Monoclinic WReSeTe3 from first principles

This crystal was built from WMoSeTe3 (Pm; itself made from MoTe2 by substitution) by replacing Mo by Re.

PBE+D3(BJ): plane-wave DFT (VASP), gave the structure
LAK: meta-GGA DFT (VASP), at the PBE+D3(BJ) geometry

Computing times, on virtual CPUs of a shared server
Method | k-points | One run
PBE+D3(BJ) (VASP) | 5×9×3 | 5.1 min on 2 CPUs
LAK (VASP) | 5×9×3 | 6.4 min on 4 CPUs
One run is the wall time to compute the 12-atom cell from scratch, at fixed geometry with those k-points, plus any analysis of its bands, orbitals and charges, which differs between methods.

A machine-learned potential finds that this structure, once disturbed, distorts and gains at least 26 meV per atom. The density of states is a broadened average over interpolated bands, and can be 20% or more from the value at the Fermi level itself.

The crystal is monoclinic, Pm (No. 6), with a = 6.128 Å, b = 3.379 Å, c = 13.578 Å, β = 93.1°. Its sites are Se 1a (0.078, 0, 0.5991), 1b (0.908, 1/2, 0.4014); Re 1a (0.693, 0, 0.5040), 1b (0.821, 1/2, 0.0051); Te 1b (0.591, 1/2, 0.6499), 1a (0.404, 0, 0.3502), 1a (0.564, 0, 0.8904), 1b (0.451, 1/2, 0.1098), 1b (0.062, 1/2, 0.8452), 1a (0.946, 0, 0.1542); W 1b (0.297, 1/2, 0.4966), 1a (0.185, 0, 0.9941).

Property | PBE+D3(BJ) | LAK
Formation energy (eV/atom) | −0.090 | n/a
Volume per atom (Å³) | 23.39 | n/a
Density of states within 0.4 eV of E_F (states/eV per atom) | 0.37 | 0.32

It has no band gap in PBE+D3(BJ), and the states at the Fermi level are mainly Re d, Te p and W d. Local-orbital optB88-vdW in the program CP2K disagrees on the volume per atom, giving 25.74 Å³.